Orthorhombic AuSnSb from first principles

This crystal was derived from NiSnSb (Pmn21) by replacing Ni by Au.

How was it computed?
Our DFT code relaxed the cell in r2SCAN, with our DFT code's soft PAW datasets, plane waves to 500 eV, Gaussian smearing of 0.1 eV. A copy was also relaxed with PBEsol (our DFT code).

Computing times, on virtual CPUs of a shared AMD EPYC server
Method | k-points | One run
r2SCAN (our DFT code) | 11×7×6 | 2.5 min on 1 CPU
PBEsol (our DFT code) | 11×7×6 | 84 s on 1 CPU
MS-PBEl (VASP) | 11×7×6 | not given
r2SCAN+rVV10 (our DFT code) | 11×7×6 | 2.1 min on 2 CPUs
HSE06 (our DFT code) | 9×6×5 | 1.8 min on 6 CPUs
HSE12s (our DFT code) | 9×6×5 | 87 s on 6 CPUs
One run is the wall time to compute the 6-atom cell from scratch, at fixed geometry with those k-points, plus any analysis of its bands, orbitals and charges, which differs between methods.

The cell's proportions changed by 28% as it relaxed. The plasma energy is the unscreened one, from the bands' slopes on the Fermi surface, which was sampled on a fine grid of its own, and not on the k-mesh. It is not the plasmon's energy, which is shifted by transitions between bands. Among metals that have been measured, Drude fits to optical data mostly come within 10% of such values for simple and noble metals. They are up to about 40% lower for transition metals and their compounds, and lower still for strongly correlated ones. The mean over directions is a root mean square. Spin-orbit coupling can matter with Au: in tests on metals with 5d elements, it lowered the plasma energy by 5% typically and 17% at most. The resistivity is only the part that phonons cause in a perfect, ordered crystal, by the Boltzmann equation with harmonic phonons and no thermal expansion. In tests, half of 74 compounds measured 1.1 to 2 times r2SCAN's value, or 1.2 to 2.1 times PBEsol's, in part from their defects. A quarter measured more, carbides often several times as much, and a few about a third less than was computed. Spin-orbit coupling is left out, and can matter with Au: in tests with Ta, W, Re, Ir and Pt, leaving it out put the resistivity 4 to 36% low. The mean over directions is the inverse of the mean conductivity, and is near a polycrystal's value.

Where are the atoms?
The crystal is orthorhombic (Pmn21). Its primitive cell in JSON:
{"lattice_angstrom": [[4.2549, 0.0, 0.0], [0.0, 5.3801, 0.0], [0.0, 0.0, 6.766]], "species": ["Au", "Au", "Sn", "Sn", "Sb", "Sb"], "fractional": [[0.0, 0.2488, 0.9991], [0.5, 0.7512, 0.4991], [0.0, 0.4641, 0.3656], [0.5, 0.5359, 0.8656], [0.0, 0.0403, 0.6301], [0.5, 0.9597, 0.1301]]}

What does the calculation predict?
Property | Method and value
Formation energy (eV/atom) | r2SCAN gives −0.101, PBEsol gives −0.143
Volume per atom (Å³) | r2SCAN gives 25.81, PBEsol gives 25.29
Resistivity from phonons at 300 K (mean over directions), in μΩ cm | r2SCAN gives 20.9, PBEsol gives 20.9
Drude plasma energy (mean over directions), in eV | r2SCAN gives 4.69, PBEsol gives 4.83

It has no band gap in r2SCAN. It has none in HSE06 or HSE12s either. The machine-learned potential SevenNet-l3i5 has no result, as it relaxes the crystal to another structure.

What is known of its stability?
At 0 K, r2SCAN finds no imaginary vibration in a supercell of 72 atoms.